Relaxed structures: Sc5Sb3S

In Sc5Sb3S, one S atom in 6 was replaced by N, P or Cl. All runs used one cell of 54 atoms, in which the atoms and the lattice relaxed.

Sc5Sb3S (P-31m), relaxed in r2SCAN:
{"group": "P-31m", "cell": {"a": 8.456, "c": 6.19}, "sites": [["S", "1a", 0, 0, 0], ["S", "1b", 0, 0, 0.5], ["Sb", "6k", 0, 0.3984, 0.75], ["Sc", "2c", "1/3", "2/3", 0], ["Sc", "2d", "1/3", "2/3", 0.5], ["Sc", "6k", 0, 0.2491, 0.2502]]}

Sc5Sb3S (P-31m), relaxed in PBEsol:
{"group": "P-31m", "cell": {"a": 8.379, "c": 6.074}, "sites": [["S", "1a", 0, 0, 0], ["S", "1b", 0, 0, 0.5], ["Sb", "6k", 0, 0.3986, 0.75], ["Sc", "2c", "1/3", "2/3", 0], ["Sc", "2d", "1/3", "2/3", 0.5], ["Sc", "6k", 0, 0.2484, 0.2501]]}

Sc5Sb3S (P-31m), relaxed in HISS:
{"group": "P-31m", "cell": {"a": 8.419, "c": 6.153}, "sites": [["S", "1a", 0, 0, 0], ["S", "1b", 0, 0, 0.5], ["Sb", "6k", 0, 0.3982, 0.7499], ["Sc", "2c", "1/3", "2/3", 0], ["Sc", "2d", "1/3", "2/3", 0.5], ["Sc", "6k", 0, 0.2506, 0.2504]]}

Sc5Sb3S (P-31m), relaxed in HSE06:
{"group": "P-31m", "cell": {"a": 8.435, "c": 6.155}, "sites": [["S", "1a", 0, 0, 0], ["S", "1b", 0, 0, 0.5], ["Sb", "6k", 0, 0.3983, 0.7499], ["Sc", "2c", "1/3", "2/3", 0], ["Sc", "2d", "1/3", "2/3", 0.5], ["Sc", "6k", 0, 0.2501, 0.2503]]}

N substituting for S in Sc5Sb3S (P-31m), 1 in 6, relaxed in r2SCAN:
{"group": "R-3m", "cell": {"a": 14.579, "c": 18.61}, "sites": [["N", "3a", 0, 0, 0], ["S", "3b", 0, 0, 0.5], ["S", "6c", 0, 0, 0.1644], ["S", "6c", 0, 0, 0.3322], ["Sb", "18h", 0.0645, 0.5322, 0.4151], ["Sb", "18h", 0.0673, 0.5337, 0.0828], ["Sb", "18h", 0.0687, 0.5344, 0.7519], ["Sc", "18f", 0, 0.3318, 0], ["Sc", "18g", 0, 0.334, 0.5], ["Sc", "18h", 0.0756, 0.1512, 0.9302], ["Sc", "18h", 0.0826, 0.1652, 0.2484], ["Sc", "18h", 0.0833, 0.1665, 0.5838]]}

N substituting for S in Sc5Sb3S (P-31m), 1 in 6, relaxed in PBEsol:
{"group": "R-3m", "cell": {"a": 14.454, "c": 18.235}, "sites": [["N", "3a", 0, 0, 0], ["S", "3b", 0, 0, 0.5], ["S", "6c", 0, 0, 0.1652], ["S", "6c", 0, 0, 0.3325], ["Sb", "18h", 0.0646, 0.5323, 0.4158], ["Sb", "18h", 0.0675, 0.5337, 0.0828], ["Sb", "18h", 0.0681, 0.534, 0.7514], ["Sc", "18f", 0, 0.3323, 0], ["Sc", "18g", 0, 0.3337, 0.5], ["Sc", "18h", 0.0756, 0.1512, 0.9288], ["Sc", "18h", 0.0825, 0.1651, 0.2489], ["Sc", "18h", 0.083, 0.1659, 0.5837]]}

N substituting for S in Sc5Sb3S (P-31m), 1 in 6, relaxed in HISS:
{"group": "R-3m", "cell": {"a": 14.512, "c": 18.516}, "sites": [["N", "3a", 0, 0, 0], ["S", "3b", 0, 0, 0.5], ["S", "6c", 0, 0, 0.1645], ["S", "6c", 0, 0, 0.3323], ["Sb", "18h", 0.0641, 0.5321, 0.4151], ["Sb", "18h", 0.0673, 0.5337, 0.0823], ["Sb", "18h", 0.0692, 0.5346, 0.7524], ["Sc", "18f", 0, 0.3308, 0], ["Sc", "18g", 0, 0.3331, 0.5], ["Sc", "18h", 0.076, 0.152, 0.9305], ["Sc", "18h", 0.083, 0.1661, 0.2483], ["Sc", "18h", 0.0838, 0.1677, 0.5835]]}

N substituting for S in Sc5Sb3S (P-31m), 1 in 6, relaxed in HSE06:
{"group": "R-3m", "cell": {"a": 14.544, "c": 18.497}, "sites": [["N", "3a", 0, 0, 0], ["S", "3b", 0, 0, 0.5], ["S", "6c", 0, 0, 0.1648], ["S", "6c", 0, 0, 0.3324], ["Sb", "18h", 0.0644, 0.5322, 0.4154], ["Sb", "18h", 0.0674, 0.5337, 0.0824], ["Sb", "18h", 0.0689, 0.5345, 0.7521], ["Sc", "18f", 0, 0.3312, 0], ["Sc", "18g", 0, 0.3333, 0.5], ["Sc", "18h", 0.0759, 0.1517, 0.93], ["Sc", "18h", 0.0829, 0.1659, 0.2486], ["Sc", "18h", 0.0836, 0.1673, 0.5836]]}

P substituting for S in Sc5Sb3S (P-31m), 1 in 6, relaxed in r2SCAN:
{"group": "R-3m", "cell": {"a": 14.652, "c": 18.613}, "sites": [["P", "3a", 0, 0, 0], ["S", "3b", 0, 0, 0.5], ["S", "6c", 0, 0, 0.1678], ["S", "6c", 0, 0, 0.3339], ["Sb", "18h", 0.0672, 0.5336, 0.75], ["Sb", "18h", 0.0674, 0.5337, 0.4167], ["Sb", "18h", 0.0676, 0.5338, 0.0833], ["Sc", "18f", 0, 0.3336, 0], ["Sc", "18g", 0, 0.333, 0.5], ["Sc", "18h", 0.0821, 0.1641, 0.9172], ["Sc", "18h", 0.0828, 0.1656, 0.2504], ["Sc", "18h", 0.0829, 0.1658, 0.583]]}

P substituting for S in Sc5Sb3S (P-31m), 1 in 6, relaxed in PBEsol:
{"group": "R-3m", "cell": {"a": 14.522, "c": 18.246}, "sites": [["P", "3a", 0, 0, 0], ["S", "3b", 0, 0, 0.5], ["S", "6c", 0, 0, 0.1673], ["S", "6c", 0, 0, 0.3337], ["Sb", "18h", 0.0672, 0.5336, 0.7497], ["Sb", "18h", 0.0676, 0.5338, 0.4168], ["Sb", "18h", 0.0676, 0.5338, 0.0834], ["Sc", "18f", 0, 0.3337, 0], ["Sc", "18g", 0, 0.333, 0.5], ["Sc", "18h", 0.0822, 0.1645, 0.9169], ["Sc", "18h", 0.0825, 0.1651, 0.2501], ["Sc", "18h", 0.0826, 0.1653, 0.5832]]}

P substituting for S in Sc5Sb3S (P-31m), 1 in 6, relaxed in HISS:
{"group": "R-3m", "cell": {"a": 14.589, "c": 18.502}, "sites": [["P", "3a", 0, 0, 0], ["S", "3b", 0, 0, 0.5], ["S", "6c", 0, 0, 0.1681], ["S", "6c", 0, 0, 0.3342], ["Sb", "18h", 0.0672, 0.5336, 0.75], ["Sb", "18h", 0.0673, 0.5337, 0.4168], ["Sb", "18h", 0.0678, 0.5339, 0.0832], ["Sc", "18f", 0, 0.3337, 0], ["Sc", "18g", 0, 0.3326, 0.5], ["Sc", "18h", 0.0823, 0.1647, 0.9172], ["Sc", "18h", 0.0833, 0.1667, 0.2507], ["Sc", "18h", 0.0834, 0.1668, 0.5827]]}

P substituting for S in Sc5Sb3S (P-31m), 1 in 6, relaxed in HSE06:
{"group": "R-3m", "cell": {"a": 14.617, "c": 18.502}, "sites": [["P", "3a", 0, 0, 0], ["S", "3b", 0, 0, 0.5], ["S", "6c", 0, 0, 0.1679], ["S", "6c", 0, 0, 0.334], ["Sb", "18h", 0.0672, 0.5336, 0.7499], ["Sb", "18h", 0.0674, 0.5337, 0.4168], ["Sb", "18h", 0.0677, 0.5339, 0.0832], ["Sc", "18f", 0, 0.3336, 0], ["Sc", "18g", 0, 0.3327, 0.5], ["Sc", "18h", 0.0823, 0.1646, 0.9171], ["Sc", "18h", 0.0831, 0.1663, 0.2505], ["Sc", "18h", 0.0832, 0.1664, 0.5828]]}

Cl substituting for S in Sc5Sb3S (P-31m), 1 in 6, relaxed in r2SCAN:
{"group": "R-3m", "cell": {"a": 14.664, "c": 18.538}, "sites": [["Cl", "3a", 0, 0, 0], ["S", "3b", 0, 0, 0.5], ["S", "6c", 0, 0, 0.1653], ["S", "6c", 0, 0, 0.3328], ["Sb", "18h", 0.0679, 0.5339, 0.0836], ["Sb", "18h", 0.069, 0.5345, 0.7495], ["Sb", "18h", 0.0691, 0.5345, 0.4166], ["Sc", "18f", 0, 0.3337, 0], ["Sc", "18g", 0, 0.3337, 0.5], ["Sc", "18h", 0.0832, 0.1664, 0.5836], ["Sc", "18h", 0.0834, 0.1667, 0.2498], ["Sc", "18h", 0.0857, 0.1715, 0.9119]]}

Cl substituting for S in Sc5Sb3S (P-31m), 1 in 6, relaxed in PBEsol:
{"group": "R-3m", "cell": {"a": 14.526, "c": 18.193}, "sites": [["Cl", "3a", 0, 0, 0], ["S", "3b", 0, 0, 0.5], ["S", "6c", 0, 0, 0.1654], ["S", "6c", 0, 0, 0.3329], ["Sb", "18h", 0.0677, 0.5338, 0.0836], ["Sb", "18h", 0.0687, 0.5344, 0.4165], ["Sb", "18h", 0.0688, 0.5344, 0.7497], ["Sc", "18f", 0, 0.3334, 0], ["Sc", "18g", 0, 0.3337, 0.5], ["Sc", "18h", 0.083, 0.1659, 0.5835], ["Sc", "18h", 0.083, 0.1661, 0.2498], ["Sc", "18h", 0.0851, 0.1703, 0.9129]]}

Cl substituting for S in Sc5Sb3S (P-31m), 1 in 6, relaxed in HISS:
{"group": "R-3m", "cell": {"a": 14.598, "c": 18.43}, "sites": [["Cl", "3a", 0, 0, 0], ["S", "3b", 0, 0, 0.5], ["S", "6c", 0, 0, 0.1652], ["S", "6c", 0, 0, 0.3327], ["Sb", "18h", 0.0681, 0.534, 0.0838], ["Sb", "18h", 0.069, 0.5345, 0.7495], ["Sb", "18h", 0.0693, 0.5347, 0.4165], ["Sc", "18f", 0, 0.3339, 0], ["Sc", "18g", 0, 0.3341, 0.5], ["Sc", "18h", 0.0837, 0.1674, 0.5837], ["Sc", "18h", 0.0839, 0.1678, 0.2497], ["Sc", "18h", 0.0863, 0.1725, 0.9116]]}

Cl substituting for S in Sc5Sb3S (P-31m), 1 in 6, relaxed in HSE06:
{"group": "R-3m", "cell": {"a": 14.624, "c": 18.441}, "sites": [["Cl", "3a", 0, 0, 0], ["S", "3b", 0, 0, 0.5], ["S", "6c", 0, 0, 0.1652], ["S", "6c", 0, 0, 0.3328], ["Sb", "18h", 0.068, 0.534, 0.0838], ["Sb", "18h", 0.069, 0.5345, 0.7495], ["Sb", "18h", 0.0692, 0.5346, 0.4165], ["Sc", "18f", 0, 0.3338, 0], ["Sc", "18g", 0, 0.334, 0.5], ["Sc", "18h", 0.0835, 0.167, 0.5836], ["Sc", "18h", 0.0837, 0.1674, 0.2497], ["Sc", "18h", 0.0861, 0.1721, 0.9118]]}
